Crystal record: CdHg3SeSTe2 (Cm)

This crystal was built from CdHg3Se2Te2 (Cmm2; itself made from HgTe by substitution) by replacing 50% of the Se by S in an ordered pattern.

We optimised the atoms and lattice with plane-wave PBE in VASP, keeping the symmetry. We then ran the hybrid r2SCAN0 (VASP) on the result. For comparison we relaxed it with the machine-learned potential MACE-MPA-0.

Computing times, on virtual CPUs of a shared server
Method | k-points | One run
PBE (VASP) | 4×4×4 | 2.8 min on 1 CPU
r2SCAN (VASP) | 4×4×4 | 4.9 min on 2 CPUs
r2SCAN0 (VASP) | 2×2×2 | 8.8 min on 1 CPU
MACE-MPA-0 | n/a | 1 s on 1 CPU
One run is the wall time to compute the 8-atom cell from scratch, at fixed geometry with those k-points, plus any analysis of its bands, orbitals and charges, which differs between methods.

Spin-orbit coupling is left out of the properties listed below, though the crystal holds Hg and Te. The formation energy's elemental references include the S8 molecule.

Method | Band gap (eV) | Formation energy (eV/atom) | Volume per atom (Å³)
PBE | 0.00 | −0.235 | 32.55
r2SCAN0 | 1.02 | n/a | n/a
MACE-MPA-0 | n/a | −0.259 | 32.81

It has no band gap in PBE. Local-orbital LDA in the program CP2K disagrees on the volume per atom, giving 29.91 Å³. The force field Stillinger-Weber disagrees on the volume per atom, giving 29.95 Å³.

At 0 K, PBE finds a vibration that is very soft or unstable, though local-orbital LDA in the program CP2K finds no imaginary vibration at the zone centre.

The crystal is monoclinic (Cm). Its primitive cell in POSCAR format:
CdHg3SeSTe2
1.0
4.5186 4.5166 -0.0061
4.5186 -4.5166 -0.0061
0.0087 0 -6.3803
S Se Cd Te Hg
1 1 1 2 3
Direct
0.7479 0.7479 0.7499
0.2506 0.2506 0.7535
0.9907 0.9907 0.965
0.2457 0.7567 0.249
0.7567 0.2457 0.249
0.5059 0.9967 0.5206
0.9967 0.5059 0.5206
0.5058 0.5058 0.9924